CdLaAg2 (R-3m)

CdLaAg2 was built from MgLaAg2 (R-3m) by replacing Mg by Cd.

The geometry is from r2SCAN (our DFT code, 500 eV cutoff) under symmetry constraints. Values from the hybrid HSE06 (our DFT code), PBEsol (our DFT code) and the machine-learned potential PET-OMAD-S follow a separate relaxation.

Computing times, on virtual CPUs of a shared AMD EPYC server
Method | k-points | One run
r2SCAN (our DFT code) | 9×9×9 | 35 s on 1 CPU
r2SCAN (VASP) | 9×9×9 | not given
PBEsol (our DFT code) | 9×9×9 | 25 s on 1 CPU
mBEEF (VASP) | 9×9×9 | not given
TPSS (VASP) | 9×9×9 | not given
HSE06 (our DFT code) | 7×7×7 | 35 s on 4 CPUs
PET-OMAD-S | n/a | under 1 s on 1 CPU
One run is the wall time to compute the 4-atom cell from scratch, at fixed geometry with those k-points, plus any analysis of its bands, orbitals and charges, which differs between methods.

The Fermi velocity is from interpolated bands, which at times puts it 10 to 20% too low. HSE06 tends to make a metal's bands too wide and its moments too large, so a GGA is often nearer to measurement. The density of states is a broadened average over interpolated bands, and can be 20% or more from the value at the Fermi level itself.

The crystal is trigonal (R-3m). Its primitive cell in POSCAR format:
CdLaAg2
1.0
2.4401 1.4088 4.6131
-2.4401 1.4088 4.6131
0 -2.8176 4.6131
Cd Ag La
1 2 1
Direct
0.5 0.5 0.5
0.2239 0.2239 0.2239
0.7761 0.7761 0.7761
0 0 0

At 0 K, r2SCAN finds no imaginary vibration at the zone centre, though PET-OMAD-S finds a vibration that is very soft or unstable.

Property | r2SCAN | HSE06 | PBEsol | PET-OMAD-S
Formation energy (eV/atom) | −0.280 | −0.297 | −0.260 | −0.215
Volume per atom (Å³) | 23.79 | 24.08 | 22.79 | 23.44
Bulk modulus (GPa) | n/a | 56 | 65 | 59
Density of states at E_F (states/eV per atom) | 0.77 | 0.71 | 0.78 | n/a
Shear modulus (GPa) | n/a | 17 | 21 | 17
Debye temperature from elasticity (K) | n/a | 167 | 185 | 170
Highest phonon at Γ (cm⁻¹) | 134 | 138 | 141 | 133
Mean Fermi velocity (10⁵ m/s) | 4.7 | 5.3 | 4.6 | n/a

It has no band gap in r2SCAN. It has none in HSE06 either.